Crystal record: Rb2LiAlF6 (P-3m1)

The starting structure is a calculated one from the Alexandria database (agm002218773).

How was it computed?
HSE06: hybrid DFT (our DFT code), gave the structure
r2SCAN: meta-GGA DFT (our DFT code), relaxed for itself
r2SCAN+SOC: meta-GGA DFT (our DFT code), at the HSE06 geometry
SevenNet-l3i5: machine-learned potential, relaxed for itself

Computing times, on virtual CPUs of a shared AMD EPYC server
Method | k-points | One run
HSE06 (our DFT code) | 5×5×5 | 43 s on 2 CPUs
HSE06 (VASP) | 3×3×3 | not given
r2SCAN (our DFT code) | 5×5×5 | 26 s on 1 CPU
r2SCAN+SOC (our DFT code) | 5×5×5 | 47 s on 1 CPU
sX-LDA (VASP) | 3×3×3 | not given
SevenNet-l3i5 | n/a | under 1 s on 1 CPU
One run is the wall time to compute the 10-atom cell from scratch, at fixed geometry with those k-points, plus any analysis of its bands, orbitals and charges, which differs between methods. Semilocal runs correct the energies, forces and stresses of HSE06 (VASP) for a coarse k-mesh, and a single run's time leaves them out.

What does the calculation predict?
Band gap (eV): HSE06 gives 9.13, r2SCAN gives 8.14, r2SCAN+SOC gives 7.86
Formation energy (eV/atom): HSE06 gives −3.310, r2SCAN gives −3.447, SevenNet-l3i5 gives −3.228
Volume per atom (Å³): HSE06 gives 15.21, r2SCAN gives 14.58, SevenNet-l3i5 gives 15.74
Bulk modulus (GPa): SevenNet-l3i5 gives 22
Harmonic-mean electron mass (m_e): r2SCAN gives 0.529, r2SCAN+SOC gives 0.540
Harmonic-mean hole mass (m_e): r2SCAN gives 6.76
Shear modulus (GPa): SevenNet-l3i5 gives 7
Highest TO phonon at Γ (cm⁻¹): SevenNet-l3i5 gives 643

In HSE06 the gap is direct; the valence edge is mainly F p; the conduction edge is mainly Rb s and F s.

What is known of its stability?
At 0 K, PBEsol in our DFT code finds no imaginary vibration at the zone centre, though SevenNet-l3i5 finds a vibration that is very soft or unstable.

Where are the atoms?
The crystal is trigonal, P-3m1 (No. 164), with a = 5.955 Å, c = 4.953 Å. Its sites are Li 1a (0, 0, 0); F 6i (0.2796, 0.1398, 0.279); Al 1b (0, 0, 1/2); Rb 2d (1/3, 2/3, 0.240).